Relaxed structures: Mg3P2

The amount of Se in Mg3P2 was varied, by putting it in place of one P atom in cells of 40, 20 and 10 atoms. In each cell the atoms and the lattice relaxed.

Mg3P2 (Pn-3m), relaxed in rSCAN (GPAW):
{"group": "Pn-3m", "origin": 2, "cell": {"a": 5.988}, "sites": [["Mg", "6d", 0.25, 0.25, 0.75], ["P", "4b", 0, 0, 0]]}

Mg3P2 (Pn-3m), relaxed in PBEsol+D3(BJ) (SIESTA):
{"group": "Pn-3m", "origin": 2, "cell": {"a": 5.968}, "sites": [["Mg", "6d", 0.25, 0.25, 0.75], ["P", "4b", 0, 0, 0]]}

Se substituting for P in Mg3P2 (Pn-3m), 6.25% Se, spin-polarized, relaxed in r2SCAN (VASP):
{"group": "R-3m", "cell": {"a": 17.043, "c": 10.273}, "sites": [["Mg", "18h", 0.0829, 0.1657, 0.4166], ["Mg", "18h", 0.0902, 0.1803, 0.9233], ["Mg", "36i", 0.0009, 0.2498, 0.2514], ["P", "9e", 0, 0.5, 0], ["P", "18f", 0, 0.2523, 0], ["P", "18h", 0.0828, 0.1656, 0.6704], ["Se", "3a", 0, 0, 0]]}

Se substituting for P in Mg3P2 (Pn-3m), 6.25% Se, spin-polarized, relaxed in PBEsol (VASP):
{"group": "R-3m", "cell": {"a": 17.058, "c": 10.259}, "sites": [["Mg", "18h", 0.0831, 0.1662, 0.4173], ["Mg", "18h", 0.0903, 0.1806, 0.9246], ["Mg", "36i", 0.0008, 0.2495, 0.2515], ["P", "9e", 0, 0.5, 0], ["P", "18f", 0, 0.2527, 0], ["P", "18h", 0.0824, 0.1647, 0.6712], ["Se", "3a", 0, 0, 0]]}

Se substituting for P in Mg3P2 (Pn-3m), 6.25% Se, spin-polarized, relaxed in PBEsol+D3(BJ) (SIESTA):
{"group": "R-3m", "cell": {"a": 17.071, "c": 10.149}, "sites": [["Mg", "18h", 0.0837, 0.1674, 0.4189], ["Mg", "18h", 0.091, 0.1819, 0.9292], ["Mg", "36i", 0.0003, 0.2486, 0.7465], ["P", "9e", 0, 0.5, 0], ["P", "18f", 0, 0.2534, 0], ["P", "18h", 0.0806, 0.1613, 0.674], ["Se", "3a", 0, 0, 0]]}

Se substituting for P in Mg3P2 (Pn-3m), 12.5% Se, relaxed in r2SCAN (VASP):
{"group": "R-3m", "cell": {"a": 8.608, "c": 20.282}, "sites": [["Mg", "18h", 0.0023, 0.5012, 0.8719], ["Mg", "18h", 0.0205, 0.5102, 0.3726], ["P", "3b", 0, 0, 0.5], ["P", "9d", 0, 0.5, 0.5], ["P", "9e", 0, 0.5, 0], ["Se", "3a", 0, 0, 0]]}

Se substituting for P in Mg3P2 (Pn-3m), 12.5% Se, relaxed in PBEsol (VASP):
{"group": "R-3m", "cell": {"a": 8.63, "c": 20.225}, "sites": [["Mg", "18h", 0.0026, 0.5013, 0.3716], ["Mg", "18h", 0.0206, 0.5103, 0.8723], ["P", "3a", 0, 0, 0], ["P", "9d", 0, 0.5, 0.5], ["P", "9e", 0, 0.5, 0], ["Se", "3b", 0, 0, 0.5]]}

Se substituting for P in Mg3P2 (Pn-3m), 12.5% Se, relaxed in PBEsol+D3(BJ) (SIESTA):
{"group": "R-3m", "cell": {"a": 8.664, "c": 19.873}, "sites": [["Mg", "18h", 0.0058, 0.5029, 0.8697], ["Mg", "18h", 0.023, 0.5115, 0.3704], ["P", "3b", 0, 0, 0.5], ["P", "9d", 0, 0.5, 0.5], ["P", "9e", 0, 0.5, 0], ["Se", "3a", 0, 0, 0]]}

Se substituting for P in Mg3P2 (Pn-3m), 25% Se, relaxed in r2SCAN (VASP):
{"group": "R-3m", "cell": {"a": 8.823, "c": 9.781}, "sites": [["Mg", "18h", 0.023, 0.5115, 0.2648], ["P", "9e", 0, 0.5, 0], ["Se", "3a", 0, 0, 0]]}

Se substituting for P in Mg3P2 (Pn-3m), 25% Se, relaxed in PBEsol (VASP):
{"group": "R-3m", "cell": {"a": 8.87, "c": 9.655}, "sites": [["Mg", "18h", 0.0244, 0.5122, 0.268], ["P", "9e", 0, 0.5, 0], ["Se", "3a", 0, 0, 0]]}

Se substituting for P in Mg3P2 (Pn-3m), 25% Se, relaxed in rSCAN (GPAW):
{"group": "R-3m", "cell": {"a": 8.836, "c": 9.784}, "sites": [["Mg", "18h", 0.0235, 0.5118, 0.2651], ["P", "9e", 0, 0.5, 0], ["Se", "3a", 0, 0, 0]]}

Se substituting for P in Mg3P2 (Pn-3m), 25% Se, relaxed in PBEsol+D3(BJ) (SIESTA):
{"group": "R-3m", "cell": {"a": 9.05, "c": 8.951}, "sites": [["Mg", "18h", 0.0349, 0.5174, 0.2875], ["P", "9e", 0, 0.5, 0], ["Se", "3a", 0, 0, 0]]}
